Relaxed structures: Sc3Al

Films of Sc3Al with (111) faces were cut to different thicknesses. Each has the bulk's composition, and bare surfaces. The in-plane lattice was held at the bulk's, and all atoms relaxed.

The (111) surface of Sc3Al (Pm-3m), 5.1 Å film, relaxed in PBEsol (GPAW):
8
Lattice="6.1839 0 0 -3.0919 5.3554 0 0 0 15.5262" pbc="T T F"
Sc 0 1.798 6.475
Sc -1.534 4.456 6.475
Sc 1.534 4.456 6.475
Al 3.092 1.785 6.715
Al 0 3.57 8.811
Sc 1.557 0.899 9.051
Sc 4.626 0.899 9.051
Sc 3.092 3.557 9.051

The (111) surface of Sc3Al (Pm-3m), 10.1 Å film, relaxed in PBEsol (GPAW):
16
Lattice="6.1839 0 0 -3.0919 5.3554 0 0 0 20.5786" pbc="T T F"
Sc 0 1.812 6.469
Sc -1.523 4.449 6.469
Sc 1.523 4.449 6.469
Al 3.092 1.785 6.64
Sc 1.542 0.89 9.017
Sc 4.642 0.89 9.017
Al 0 3.57 8.966
Sc 3.092 3.575 9.017
Al 0 0 11.613
Sc -1.542 2.68 11.562
Sc 1.542 2.68 11.562
Sc 0 5.351 11.562
Al 3.092 1.785 13.939
Sc 0 1.758 14.11
Sc -1.569 4.476 14.11
Sc 1.569 4.476 14.11

The (111) surface of Sc3Al (Pm-3m), 12.6 Å film, relaxed in PBEsol (GPAW):
20
Lattice="6.1839 0 0 -3.0919 5.3554 0 0 0 23.1048" pbc="T T F"
Sc 0 1.814 6.477
Sc -1.521 4.448 6.477
Sc 1.521 4.448 6.477
Al 3.092 1.785 6.634
Sc 1.543 0.891 9.02
Sc 4.64 0.891 9.02
Al 0 3.57 8.977
Sc 3.092 3.573 9.02
Al 0 0 11.552
Sc 3.092 0 11.552
Sc -1.546 2.678 11.552
Sc 1.546 2.678 11.552
Sc 0 1.782 14.085
Al 3.092 1.785 14.127
Sc -1.549 4.464 14.085
Sc 1.549 4.464 14.085
Al 0 3.57 16.47
Sc 1.571 0.907 16.627
Sc 4.613 0.907 16.627
Sc 3.092 3.541 16.627
